Trigonal InB4As2P3 from first principles

InB4As2P3 was derived from InAl4As2Sb3 (R3m; itself made from AlSb by substitution) by replacing Sb by P, then replacing Al by B.

Structure relaxed by r2SCAN in our DFT code. Relaxed separately: the machine-learned potential MACE-MPA-0.

Computing times, on virtual CPUs of a shared Intel Xeon server
Method | k-points | One run
r2SCAN (our DFT code) | 10×10×10 | 4 min on 1 CPU
r2SCAN+SOC (our DFT code) | 10×10×10 | 3.5 min on 4 CPUs
TASK (VASP) | 10×10×10 | not given
HSE06 (our DFT code) | 10×10×10 | 3.2 min on 16 CPUs
MACE-MPA-0 | n/a | under 1 s on 1 CPU
One run is the wall time to compute the 10-atom cell from scratch, at fixed geometry with those k-points, plus any analysis of its bands, orbitals and charges, which differs between methods.

An atom moved by 1.1 Å as the cell relaxed, so its bonds may not be those that it was built with. The cell's proportions changed by 22% as it relaxed. A machine-learned potential finds that this structure, once disturbed, distorts and gains at least 98 meV per atom. The formation energy's elemental references include orthorhombic P. The density of states is a broadened average over interpolated bands, and can be 20% or more from the value at the Fermi level itself.

Property | r2SCAN | MACE-MPA-0
Formation energy (eV/atom) | −0.070 | −0.023
Volume per atom (Å³) | 14.95 | 14.76
Bulk modulus (GPa) | n/a | 115
Density of states at E_F (states/eV per atom) | 0.17 | n/a
Highest phonon at Γ (cm⁻¹) | 752 | 596

It has no band gap in r2SCAN. It has none in HSE06 either.

At 0 K, r2SCAN finds no imaginary vibration at the zone centre, though MACE-MPA-0 finds it unstable, with imaginary vibration in a supercell of 40 atoms (down to 56i cm⁻¹).

data_InB4As2P3
_symmetry_space_group_name_H-M 'R3m'
_symmetry_Int_Tables_number 160
_cell_length_a 3.252
_cell_length_b 3.252
_cell_length_c 48.973
_cell_angle_alpha 90
_cell_angle_beta 90
_cell_angle_gamma 120
loop_
_atom_site_label
_atom_site_fract_x
_atom_site_fract_y
_atom_site_fract_z
B1 0 0 0.0154
B2 0 0 0.4069
B3 0 0 0.793
B4 0 0 0.1841
As1 0 0 0.3643
As2 0 0 0.1414
In1 0 0 0.5852
P1 0 0 0.7531
P2 0 0 0.5301
P3 0 0 0.9764